Relaxed structures: TaSi2

In TaSi2, one Si atom in 18 was replaced by Na or Nb. All runs used one cell of 27 atoms, in which the atoms and the lattice relaxed.

TaSi2 (P3112), relaxed in r2SCAN+D3(BJ):
{"group": "P3_112", "cell": {"a": 4.751, "c": 6.533}, "sites": [["Si", "3a", 0.1585, 0.317, "2/3"], ["Si", "3a", 0.3167, 0.1583, 0], ["Ta", "3a", 0.5001, 0.0002, "2/3"]]}

Na substituting for Si in TaSi2 (P3112), 1 in 18, relaxed in r2SCAN:
27
Lattice="-2.3924 4.1614 6.6199 -2.3924 -4.1614 6.6199 4.8118 0 6.6297" pbc="T T T"
Ta -1.114 -2.049 4.268
Si 1.162 -0.655 4.391
Si -1.102 0.651 4.43
Na -2.392 -2.77 6.62
Si -0.03 -1.344 6.581
Ta 2.32 -0.035 6.605
Ta -2.392 0.13 6.62
Si 0.024 1.331 6.633
Si -2.392 2.812 6.62
Ta 1.185 -2.077 8.816
Si -1.203 -0.73 8.794
Si 3.679 -0.577 8.76
Si 1.123 0.622 8.85
Ta -1.229 2.048 8.836
Si -1.217 -3.514 8.867
Si 1.244 -3.514 11.002
Si -1.096 0.622 11.02
Ta 1.256 2.048 11.033
Ta -1.158 -2.077 11.054
Si 1.23 -0.73 11.075
Si -3.652 -0.577 11.109
Si 0.003 1.331 13.236
Si 0.057 -1.344 13.288
Ta -2.293 -0.035 13.265
Si 1.129 0.651 15.439
Si -1.135 -0.655 15.479
Ta 1.141 -2.049 15.602

Na substituting for Si in TaSi2 (P3112), 1 in 18, relaxed in PBEsol:
27
Lattice="-2.3839 4.1446 6.613 -2.3839 -4.1446 6.613 4.7912 0 6.6215" pbc="T T T"
Ta -1.115 -2.043 4.27
Si 1.163 -0.658 4.386
Si -1.108 0.652 4.427
Na -2.384 -2.762 6.613
Si -0.03 -1.347 6.576
Ta 2.313 -0.035 6.598
Ta -2.384 0.124 6.613
Si 0.022 1.332 6.625
Si -2.384 2.798 6.613
Ta 1.183 -2.066 8.808
Si -1.202 -0.725 8.786
Si 3.651 -0.586 8.755
Si 1.126 0.628 8.838
Ta -1.22 2.044 8.824
Si -1.212 -3.492 8.854
Si 1.236 -3.492 10.994
Ta -1.16 -2.066 11.04
Si -1.102 0.628 11.01
Ta 1.244 2.044 11.023
Si 1.225 -0.725 11.062
Si -3.627 -0.586 11.092
Ta -2.289 -0.035 13.249
Si 0.001 1.332 13.223
Si 0.054 -1.347 13.271
Si 1.131 0.652 15.421
Si -1.139 -0.658 15.462
Ta 1.138 -2.043 15.578

Na substituting for Si in TaSi2 (P3112), 1 in 18, relaxed in r2SCAN+D3(BJ):
27
Lattice="-2.3784 4.1373 6.5921 -2.3784 -4.1373 6.5921 4.7844 0 6.602" pbc="T T T"
Ta -1.11 -2.04 4.255
Si 1.158 -0.653 4.373
Si -1.096 0.647 4.412
Na -2.378 -2.753 6.592
Si -0.029 -1.336 6.554
Ta 2.311 -0.032 6.578
Ta -2.378 0.127 6.592
Si 0.024 1.324 6.605
Si -2.378 2.799 6.592
Si 3.656 -0.578 8.726
Si -1.212 -3.492 8.829
Ta 1.179 -2.065 8.78
Si -1.196 -0.725 8.757
Si 1.117 0.62 8.812
Ta -1.22 2.037 8.798
Si 1.24 -3.492 10.957
Ta -1.152 -2.065 11.007
Si 1.223 -0.725 11.029
Si -1.09 0.62 10.974
Ta 1.248 2.037 10.988
Si -3.628 -0.578 11.06
Si 0.057 -1.336 13.232
Ta -2.283 -0.032 13.208
Si 0.003 1.324 13.181
Si -1.131 -0.653 15.413
Si 1.124 0.647 15.375
Ta 1.137 -2.04 15.531

Nb substituting for Si in TaSi2 (P3112), 1 in 18, relaxed in r2SCAN:
27
Lattice="-2.3951 4.1477 6.6547 -2.3951 -4.1477 6.6547 4.7947 0 6.6562" pbc="T T T"
Ta -1.155 -2.055 4.321
Si 1.138 -0.66 4.412
Si -1.108 0.64 4.452
Si -0.02 -1.339 6.63
Ta 2.363 -0.027 6.613
Nb -2.395 -2.715 6.655
Ta -2.395 0.053 6.655
Si 0.014 1.305 6.666
Si -2.395 2.801 6.655
Ta 1.211 -2.063 8.849
Si 3.672 -0.611 8.81
Si -1.226 -3.483 8.909
Si -1.165 -0.713 8.868
Si 1.146 0.654 8.88
Ta -1.196 2.062 8.867
Si 1.23 -3.483 11.056
Ta -1.206 -2.063 11.116
Si 1.17 -0.713 11.098
Si -1.142 0.654 11.086
Ta 1.201 2.062 11.098
Si -3.667 -0.611 11.155
Si 0.025 -1.339 13.335
Si -0.009 1.305 13.299
Ta -2.359 -0.027 13.352
Si 1.113 0.64 15.513
Ta 1.159 -2.055 15.644
Si -1.134 -0.66 15.553

Nb substituting for Si in TaSi2 (P3112), 1 in 18, relaxed in PBEsol:
27
Lattice="-2.3884 4.1317 6.6508 -2.3884 -4.1317 6.6508 4.7701 0 6.6483" pbc="T T T"
Ta -1.156 -2.049 4.323
Si 1.137 -0.665 4.408
Si -1.115 0.643 4.451
Si -0.023 -1.341 6.625
Ta 2.352 -0.024 6.607
Nb -2.388 -2.702 6.651
Ta -2.388 0.05 6.651
Si 0.01 1.309 6.66
Si -2.388 2.792 6.651
Ta 1.2 -2.056 8.844
Si 3.64 -0.617 8.805
Si -1.224 -3.467 8.899
Si -1.169 -0.709 8.863
Si 1.141 0.656 8.871
Ta -1.198 2.053 8.859
Si 1.217 -3.467 11.051
Ta -1.206 -2.056 11.106
Si 1.163 -0.709 11.087
Si -3.647 -0.617 11.145
Si -1.148 0.656 11.079
Ta 1.191 2.053 11.09
Si 0.016 -1.341 13.324
Ta -2.359 -0.024 13.343
Si -0.017 1.309 13.29
Si -1.144 -0.665 15.542
Si 1.108 0.643 15.499
Ta 1.15 -2.049 15.626

Nb substituting for Si in TaSi2 (P3112), 1 in 18, relaxed in r2SCAN+D3(BJ):
27
Lattice="-2.3821 4.1244 6.6285 -2.3821 -4.1244 6.6285 4.7667 0 6.6292" pbc="T T T"
Ta -1.149 -2.044 4.306
Si 1.133 -0.657 4.395
Si -1.104 0.637 4.435
Nb -2.382 -2.702 6.628
Si -0.018 -1.33 6.602
Ta 2.349 -0.026 6.587
Ta -2.382 0.052 6.628
Si 0.013 1.299 6.64
Si -2.382 2.783 6.628
Ta 1.203 -2.052 8.814
Si -1.16 -0.708 8.833
Si 3.649 -0.609 8.777
Si 1.138 0.65 8.845
Ta -1.191 2.049 8.832
Si -1.218 -3.464 8.876
Si 1.221 -3.464 11.01
Si -1.136 0.65 11.042
Ta -1.201 -2.052 11.072
Si 1.162 -0.708 11.054
Si -3.646 -0.609 11.11
Ta 1.193 2.049 11.054
Si -0.011 1.299 13.246
Si 0.021 -1.33 13.284
Ta -2.347 -0.026 13.299
Si -1.131 -0.657 15.491
Si 1.106 0.637 15.451
Ta 1.152 -2.044 15.58
